Relaxed structures: Nb2CSi

In Nb2CSi, every Nb atom was replaced by Ti, V or Zr. Each began in the structure of Nb2CSi, and the atoms and the lattice relaxed within its symmetry.

Zr2CSi (R-3m), unstable to distortion according to a learned potential, relaxed in PBEsol:
{"group": "R-3m", "cell": {"a": 3.306, "c": 19.994}, "sites": [["C", "3b", 0, 0, 0.5], ["Si", "3a", 0, 0, 0], ["Zr", "6c", 0, 0, 0.2307]]}

V2CSi (R-3m), held on the lattice of Nb2CSi, relaxed in PBEsol:
{"group": "R-3m", "cell": {"a": 3.143, "c": 19.525}, "sites": [["C", "3b", 0, 0, 0.5], ["Si", "3a", 0, 0, 0], ["V", "6c", 0, 0, 0.2182]]}
